Monoclinic Rb2YScS4 from first principles

The starting structure is a calculated one from the Alexandria database (agm004816159).

We optimised the atoms and lattice with plane-wave r2SCAN in our DFT code, keeping the symmetry. We then ran the hybrid HSE06 (our DFT code) on the result. For comparison we relaxed it with PBEsol (our DFT code).

Computing times, on virtual CPUs of a shared AMD EPYC server
Method | k-points | One run
r2SCAN (our DFT code) | 4×6×3 | 41 s on 1 CPU
PBEsol (our DFT code) | 4×6×3 | 24 s on 1 CPU
r2SCAN+D3(BJ)-ATM (our DFT code) | 4×6×3 | 21 s on 1 CPU
mBEEF (VASP) | 4×6×3 | not given
HSE06 (our DFT code) | 2×4×2 | 42 s on 1 CPU
DD-RSH-CAM+SOC (our DFT code) | 2×4×2 | 4.6 min on 2 CPUs
One run is the wall time to compute the 8-atom cell from scratch, at fixed geometry with those k-points, plus any analysis of its bands, orbitals and charges, which differs between methods. One run of DD-RSH-CAM+SOC (our DFT code) leaves out the run for its permittivity.

The formation energy's elemental references include the S8 molecule.

data_Rb2YScS4
_symmetry_space_group_name_H-M 'P2/m'
_symmetry_Int_Tables_number 10
_cell_length_a 6.859
_cell_length_b 3.963
_cell_length_c 7.959
_cell_angle_alpha 90
_cell_angle_beta 106.68
_cell_angle_gamma 90
loop_
_atom_site_label
_atom_site_fract_x
_atom_site_fract_y
_atom_site_fract_z
S1 0.2415 0 0.6901
S2 0.2822 0.5 0.3145
Sc1 0.5 0 0.5
Rb1 0 0 0
Rb2 0.5 0.5 0
Y1 0 0.5 0.5

Rb has 6 S at 3.26 to 3.34 Å; Y has 6 S at 2.74 to 2.75 Å; Sc has 6 S at 2.64 to 2.66 Å.

At 0 K, r2SCAN finds no imaginary vibration at the zone centre.

Property | r2SCAN | HSE06 | PBEsol
Band gap (eV) | 2.33 | 2.98 | 1.82
Formation energy (eV/atom) | −2.097 | n/a | −1.847
Volume per atom (Å³) | 25.90 | n/a | 24.98
Mean static permittivity | 12.7 | n/a | 13.9
Bulk modulus (GPa) | n/a | n/a | 49
Harmonic-mean hole mass (m_e) | 0.56 | n/a | 0.50

In r2SCAN the gap is nearly direct; the valence edge is mainly S p; the conduction edge is mainly Sc d and Y d. RPA@r2SCAN in the program VASP has no result, as it didn't converge within the allowed steps.